Relaxed structures: Sr2SnO4

In Sr2SnO4, one Sr atom in 8 was replaced by Na, Ag or Lu. All runs used one cell of 28 atoms, in which the atoms and the lattice relaxed.

Na substituting for Sr in Sr2SnO4 (Cmce), 1 in 8, spin-polarized, relaxed in r2SCAN:
28
Lattice="2.8827 -6.2908 0.0074 5.7276 -0.0247 5.7735 -5.7292 0.0099 5.775" pbc="T T T"
O 4.197 -6.196 1.562
O 2.812 -2.064 2.739
Sn 5.748 -6.289 2.914
Sr 0.059 -1.89 2.852
Sr 2.862 -4.47 3.012
O 0.069 -4.275 3.223
O -1.319 -0.245 4.219
O 1.531 -0.08 4.431
O -4.186 -0.31 4.452
O -2.611 -4.223 5.493
O 2.73 -4.251 5.584
Sn 2.897 -6.276 5.788
Sn -2.846 -6.219 5.763
Na 5.559 -4.482 5.754
Sr 0.032 -4.438 5.776
Sr 2.893 -1.843 5.794
Sr -2.787 -1.858 5.879
O 0.054 -2.033 5.976
O 5.563 -2.033 6.038
O 1.34 -6.239 7.122
O 7.083 -6.058 7.103
O 4.176 -6.096 7.376
O 2.865 -2.043 8.349
Sr 0.04 -1.839 8.574
Sr 2.812 -4.419 8.689
O 0.066 -4.234 8.71
Sn 2.865 -0.02 8.656
O -1.284 -0.147 9.959

Na substituting for Sr in Sr2SnO4 (Cmce), 1 in 8, spin-polarized, relaxed in PBEsol:
28
Lattice="2.867 -6.174 0.0005 5.7235 -0.0053 5.8365 -5.7242 0.004 5.8372" pbc="T T T"
O 1.463 -5.884 1.472
O 2.858 -2.036 2.637
Sr -0.007 -1.835 2.8
Sn 5.724 -6.176 2.947
Sr 2.872 -4.38 3.032
O 0.027 -4.158 3.315
O 4.328 -0.237 4.346
O -1.432 -0.319 4.376
O 1.396 -0.258 4.353
O 2.7 -4.154 5.513
O -2.661 -4.135 5.49
Na 5.674 -4.33 5.749
Sn 2.877 -6.162 5.841
Sn -2.866 -6.13 5.83
Sr 0.013 -4.354 5.785
Sr -2.888 -1.809 5.947
Sr 2.883 -1.794 5.901
O 5.679 -2.002 6.144
O 0.055 -2.006 6.187
O -1.428 -5.989 7.304
O 1.422 -5.989 7.298
O 4.273 -5.873 7.321
O 2.869 -2.013 8.386
Sn 5.733 -6.16 8.739
Sr 0.007 -1.807 8.685
Sr 2.848 -4.357 8.836
O -0.001 -4.151 8.99
O 1.441 -0.302 10.215

Na substituting for Sr in Sr2SnO4 (Cmce), 1 in 8, spin-polarized, relaxed in r2SCAN+D3(BJ):
28
Lattice="2.8725 -6.2656 0.0064 5.706 -0.0243 5.7558 -5.7086 0.0109 5.7583" pbc="T T T"
O 4.191 -6.169 1.55
O 2.806 -2.063 2.725
Sr 0.047 -1.884 2.828
Sn 5.726 -6.268 2.905
Sr 2.851 -4.451 2.994
O 0.053 -4.246 3.223
O -1.323 -0.243 4.215
O -4.178 -0.293 4.426
O 1.516 -0.093 4.412
O -2.612 -4.205 5.483
O 2.719 -4.229 5.562
Na 5.579 -4.449 5.711
Sn 2.885 -6.252 5.77
Sn -2.841 -6.205 5.751
Sr 0.021 -4.42 5.756
Sr 2.894 -1.836 5.78
Sr -2.804 -1.851 5.86
O 0.046 -2.029 5.971
O 5.573 -2.042 6.006
O 1.338 -6.205 7.107
O 7.06 -6.016 7.089
O 4.165 -6.073 7.345
O 2.862 -2.037 8.327
Sn 5.728 -6.276 8.632
Sr 0.038 -1.834 8.561
Sr 2.813 -4.404 8.673
O 0.06 -4.215 8.702
O -1.291 -0.151 9.939

Ag substituting for Sr in Sr2SnO4 (Cmce), 1 in 8, spin-polarized, relaxed in r2SCAN:
28
Lattice="2.9128 -6.3727 -0.041 5.7302 -0.0049 5.7249 -5.7016 0.0944 5.6962" pbc="T T T"
O -1.175 -0.137 1.648
Sr 2.922 -4.466 2.762
O 0.2 -4.276 2.787
Sr 0.141 -1.852 2.883
O 2.875 -2.062 2.998
O 4.132 -6.287 3.983
O 7.101 -6.311 4.385
O -1.615 0.009 4.476
O 5.718 -2.156 5.593
O 0.217 -1.998 5.644
Sr -2.926 -1.867 5.624
Sn -2.798 -6.242 5.661
Sr 0.052 -4.43 5.688
O 2.897 -4.253 5.683
Sr 2.867 -1.777 5.671
Sn 0.035 0.034 5.678
O -2.532 -4.224 5.763
Ag 5.19 -4.112 6.229
O 4.633 -6.102 6.835
O -4.083 -0.12 6.924
O -1.166 -0.054 7.309
O 0.119 -4.265 8.21
Sn 0.093 -6.276 8.51
O 2.736 -2.021 8.548
Sr 2.776 -4.451 8.567
Sn 2.904 0.023 8.555
Sr -0.014 -1.897 8.661
O 4.179 -6.299 9.744

Ag substituting for Sr in Sr2SnO4 (Cmce), 1 in 8, spin-polarized, relaxed in PBEsol:
28
Lattice="2.8738 -6.3156 -0.0446 5.721 0.0291 5.7455 -5.6987 0.063 5.7235" pbc="T T T"
O 1.733 -6.208 1.642
O 2.928 -2.055 2.676
Sr 0.037 -1.846 2.759
Sr 3.022 -4.435 2.855
Sn -2.82 0.027 2.857
O -0.017 -4.238 3.017
O 1.238 -0.164 4.068
O 4.186 -0.158 4.42
O -1.628 -0.127 4.528
O 2.932 -4.2 5.448
O -2.556 -4.197 5.48
Sr 0.025 -4.396 5.725
Sn 0.027 0.02 5.708
Sr -3.007 -1.872 5.751
Sr 2.783 -1.748 5.75
O 5.766 -2.098 5.915
O 0.219 -1.993 5.983
Ag 5.09 -4.02 6.235
O 4.584 -5.953 6.858
O -4.097 0.021 6.943
O 1.723 -6.112 7.306
O 2.86 -1.983 8.334
O -0.051 -4.22 8.397
Sr -0.069 -1.854 8.583
Sn -2.817 0.073 8.581
Sr 2.877 -4.376 8.696
O 1.261 -0.151 9.828
Sn 2.868 -6.173 11.41

Ag substituting for Sr in Sr2SnO4 (Cmce), 1 in 8, spin-polarized, relaxed in r2SCAN+D3(BJ):
28
Lattice="2.8934 -6.3679 -0.0393 5.6989 -0.0031 5.6945 -5.6717 0.0892 5.6672" pbc="T T T"
O -1.16 -0.12 1.647
Sr 2.906 -4.459 2.76
O 0.186 -4.275 2.788
Sr 0.128 -1.859 2.862
O 2.864 -2.062 2.964
O 4.097 -6.3 3.959
O 7.04 -6.304 4.38
O -1.616 -0.002 4.462
Sn -2.788 -6.239 5.632
O 2.878 -4.25 5.635
O 5.688 -2.154 5.575
O 0.206 -2.002 5.635
Sr -2.908 -1.873 5.606
Sr 2.851 -1.786 5.646
Sr 0.052 -4.426 5.661
O -2.523 -4.223 5.711
Sn 0.035 0.032 5.651
Ag 5.175 -4.116 6.18
O 4.614 -6.096 6.79
O -4.054 -0.114 6.879
O -1.15 -0.039 7.287
O 0.1 -4.261 8.182
Sn 0.085 -6.273 8.469
Sr 2.767 -4.442 8.536
O 2.735 -2.022 8.485
Sn 2.887 0.022 8.51
Sr -0.02 -1.9 8.607
O 1.247 0.056 9.722

Lu substituting for Sr in Sr2SnO4 (Cmce), 1 in 8, relaxed in r2SCAN:
28
Lattice="2.8301 -6.2235 -0.0008 5.7974 0.064 5.8262 -5.7841 -0.0563 5.8129" pbc="T T T"
O 1.507 -5.923 1.55
O 3.038 -2.032 2.579
Sr -0.151 -1.86 2.798
Sn 2.888 0.007 2.946
Sr 2.902 -4.396 3.026
O -0.147 -4.188 3.288
O 1.242 -0.322 4.168
O -1.589 -0.288 4.493
O 4.139 -0.203 4.594
O -3.281 -4.231 5.444
O 2.623 -4.186 5.463
Sr 0.124 -4.394 5.728
Lu 6.1 -4.355 5.701
Sn 2.862 -6.201 5.819
Sr -2.938 -1.863 5.906
Sr 2.759 -1.839 5.877
O 5.914 -2.227 6.114
O 0.103 -2.008 6.25
O 4.598 -5.708 6.918
O -1.333 -5.971 7.124
O 1.568 -5.943 7.469
O 2.956 -1.968 8.352
Sn 5.726 -6.153 8.694
Sr -0.149 -1.889 8.728
Sr 2.976 -4.334 8.768
O -0.14 -4.242 9.387
O 1.268 -0.201 9.955
Sn 0.04 -0.039 11.625

Lu substituting for Sr in Sr2SnO4 (Cmce), 1 in 8, relaxed in PBEsol:
28
Lattice="2.8259 -6.165 -0.0018 5.826 0.0812 5.8152 -5.8121 -0.0716 5.8014" pbc="T T T"
O 1.508 -5.801 1.554
O 3.083 -2.019 2.537
Sr -0.192 -1.851 2.787
Sn 2.898 0.013 2.94
Sr 2.944 -4.352 3.025
O -0.22 -4.148 3.322
O 1.229 -0.362 4.139
O -1.61 -0.322 4.503
O 4.139 -0.211 4.61
O -3.322 -4.197 5.383
O 2.601 -4.135 5.422
Sr 0.138 -4.355 5.723
Lu 6.133 -4.299 5.697
Sn 2.859 -6.145 5.81
Sr -2.994 -1.86 5.89
Sr 2.734 -1.814 5.867
O 5.982 -2.179 6.134
O 0.145 -2 6.281
O 4.621 -5.624 6.887
O -1.347 -5.897 7.087
O 1.568 -5.852 7.474
O 3.035 -1.948 8.297
Sn 5.74 -6.085 8.677
Sr -0.194 -1.876 8.71
Sr 3.012 -4.288 8.75
O -0.211 -4.202 9.4
O 1.26 -0.251 9.917
Sn 0.042 -0.035 11.599

Lu substituting for Sr in Sr2SnO4 (Cmce), 1 in 8, relaxed in r2SCAN+D3(BJ):
28
Lattice="2.8172 -6.2088 -0.0017 5.7654 0.0621 5.8103 -5.7536 -0.0535 5.7985" pbc="T T T"
O 1.499 -5.916 1.542
O 3.016 -2.032 2.573
Sr -0.143 -1.855 2.793
Sn 2.873 0.006 2.937
Sr 2.88 -4.385 3.015
O -0.135 -4.172 3.275
O 1.241 -0.32 4.163
O -1.577 -0.284 4.475
O 4.122 -0.202 4.576
O -3.257 -4.215 5.437
O 2.615 -4.171 5.449
Sr 0.117 -4.382 5.711
Lu 6.062 -4.344 5.685
Sn 2.848 -6.185 5.803
Sr -2.911 -1.858 5.891
Sr 2.754 -1.837 5.862
O 5.869 -2.224 6.097
O 0.09 -2.008 6.229
O 4.572 -5.695 6.903
O -1.327 -5.955 7.11
O 1.559 -5.931 7.444
O 2.925 -1.968 8.335
Sn 5.695 -6.14 8.669
Sr 2.951 -4.323 8.747
Sr -0.14 -1.884 8.704
O -0.129 -4.225 9.356
O 1.263 -0.195 9.934
Sn 0.04 -0.04 11.596
